Relaxed structures: CaPdAgZn

Films of CaPdAgZn with (11-20) faces were cut to different thicknesses. Each has the bulk's composition, and bare surfaces. Indices refer to the conventional cell of the ordered crystal (R3m). The in-plane lattice was held at the bulk's, and all atoms relaxed.

CaPdAgZn (R3m), relaxed in PBEsol:
{"group": "R3m", "cell": {"a": 4.404, "c": 14.401}, "sites": [["Ag", "3a", 0, 0, 0.2069], ["Ca", "3a", 0, 0, 0.9996], ["Pd", "3a", 0, 0, 0.7944], ["Zn", "3a", 0, 0, 0.4836]]}

CaPdAgZn (R3m), relaxed in r2SCAN+SOC:
{"group": "R3m", "cell": {"a": 4.43, "c": 14.642}, "sites": [["Ag", "3a", 0, 0, 0.2065], ["Ca", "3a", 0, 0, 0.0001], ["Pd", "3a", 0, 0, 0.7959], ["Zn", "3a", 0, 0, 0.4819]]}

The (11-20) surface of CaPdAgZn (R3m), 4.4 Å film, relaxed in r2SCAN:
8
Lattice="7.0703 -0.0383 0 -1.4916 5.3052 0 0 0 15.2018" pbc="T T F"
Ag 4.844 0.451 6.29
Zn -0.776 2.838 6.487
Ca 2.657 2.608 6.654
Pd 0.74 4.822 6.716
Pd 5.021 2.15 8.486
Ca 5.447 5.241 8.548
Zn 3.505 0.167 8.715
Ag 0.563 3.123 8.911

The (11-20) surface of CaPdAgZn (R3m), 4.4 Å film, relaxed in PBEsol:
8
Lattice="6.9927 0.0005 0 -1.4466 5.2357 0 0 0 15.2018" pbc="T T F"
Ag 4.804 0.463 6.33
Zn -0.75 2.782 6.492
Ca 2.649 2.601 6.641
Pd 0.739 4.79 6.702
Pd 4.959 2.172 8.499
Ca 5.422 5.219 8.56
Zn 3.469 0.165 8.709
Ag 0.584 3.08 8.872

The (11-20) surface of CaPdAgZn (R3m), 4.4 Å film, relaxed in r2SCAN+SOC:
8
Lattice="7.0697 -0.0375 0 -1.491 5.3045 0 0 0 15.2018" pbc="T T F"
Ag 4.844 0.452 6.294
Zn -0.778 2.839 6.487
Ca 2.659 2.608 6.653
Pd 0.742 4.82 6.714
Pd 5.022 2.149 8.488
Ca 5.448 5.242 8.549
Zn 3.502 0.168 8.715
Ag 0.563 3.123 8.908

The (11-20) surface of CaPdAgZn (R3m), 6.6 Å film, relaxed in r2SCAN:
12
Lattice="7.0703 -0.0383 0 -1.4916 5.3052 0 0 0 17.4036" pbc="T T F"
Ag 4.898 0.477 6.444
Ca 2.706 2.583 6.538
Zn 6.127 2.883 6.539
Pd 0.795 4.771 6.57
Ca 0.024 0.007 8.702
Zn 3.41 0.122 8.702
Pd 4.93 2.193 8.702
Ag 0.612 3.023 8.702
Pd 0.795 4.771 10.834
Ca 2.706 2.583 10.866
Zn 6.127 2.883 10.865
Ag 4.898 0.477 10.96

The (11-20) surface of CaPdAgZn (R3m), 6.6 Å film, relaxed in PBEsol:
12
Lattice="6.9927 0.0005 0 -1.4466 5.2357 0 0 0 17.4036" pbc="T T F"
Ag 4.867 0.478 6.47
Ca 2.684 2.563 6.545
Zn 6.063 2.89 6.542
Pd 0.802 4.738 6.58
Ca 0.027 0.025 8.702
Zn 3.417 0.1 8.702
Pd 4.869 2.21 8.702
Ag 0.612 3.001 8.702
Pd 0.802 4.738 10.823
Ag 4.867 0.478 10.934
Ca 2.684 2.563 10.858
Zn 6.063 2.89 10.861

The (11-20) surface of CaPdAgZn (R3m), 6.6 Å film, relaxed in r2SCAN+SOC:
12
Lattice="7.0697 -0.0375 0 -1.491 5.3045 0 0 0 17.4036" pbc="T T F"
Ag 4.895 0.479 6.446
Ca 2.707 2.585 6.538
Zn 6.129 2.88 6.539
Pd 0.795 4.77 6.569
Ca 0.023 0.007 8.702
Zn 3.408 0.125 8.702
Pd 4.931 2.192 8.702
Ag 0.613 3.024 8.702
Pd 0.795 4.77 10.834
Ca 2.707 2.585 10.865
Zn 6.129 2.88 10.865
Ag 4.895 0.479 10.958

The (11-20) surface of CaPdAgZn (R3m), 8.8 Å film, relaxed in r2SCAN:
16
Lattice="7.0703 -0.0383 0 -1.4916 5.3052 0 0 0 19.6054" pbc="T T F"
Ag 4.859 0.471 6.433
Ca 2.718 2.614 6.563
Zn 6.22 2.795 6.554
Pd 0.786 4.76 6.573
Ca -1.48 5.303 8.64
Zn 3.305 0.216 8.71
Pd 4.975 2.171 8.663
Ag 0.619 3.071 8.775
Ag 4.9 0.399 10.83
Zn 6.094 2.849 10.895
Pd 0.694 4.842 10.942
Ca 2.801 2.631 10.965
Pd 5.067 2.088 13.032
Ca 5.507 5.247 13.042
Zn 3.43 0.162 13.052
Ag 0.578 3.143 13.172

The (11-20) surface of CaPdAgZn (R3m), 8.8 Å film, relaxed in PBEsol:
16
Lattice="6.9927 0.0005 0 -1.4466 5.2357 0 0 0 19.6054" pbc="T T F"
Ag 4.817 0.477 6.467
Ca 2.697 2.596 6.571
Zn 6.163 2.792 6.561
Pd 0.788 4.726 6.586
Ca 0.009 0.008 8.65
Zn 3.3 0.204 8.716
Pd 4.92 2.189 8.673
Ag 0.629 3.043 8.772
Ag 4.849 0.426 10.833
Zn 6.073 2.822 10.889
Pd 0.7 4.806 10.933
Ca 2.782 2.626 10.955
Zn 3.39 0.174 13.044
Pd 5.007 2.109 13.019
Ca 5.47 5.214 13.034
Ag 0.597 3.095 13.138

The (11-20) surface of CaPdAgZn (R3m), 8.8 Å film, relaxed in r2SCAN+SOC:
16
Lattice="7.0697 -0.0375 0 -1.491 5.3045 0 0 0 19.6054" pbc="T T F"
Ag 4.856 0.473 6.435
Ca 2.718 2.614 6.564
Zn 6.22 2.793 6.553
Pd 0.786 4.759 6.573
Ca -1.48 5.303 8.641
Zn 3.308 0.214 8.71
Pd 4.975 2.171 8.664
Ag 0.618 3.072 8.775
Ag 4.898 0.401 10.83
Zn 6.097 2.848 10.896
Pd 0.695 4.842 10.942
Ca 2.801 2.632 10.965
Pd 5.066 2.088 13.032
Ca 5.507 5.248 13.041
Zn 3.431 0.16 13.052
Ag 0.576 3.144 13.171
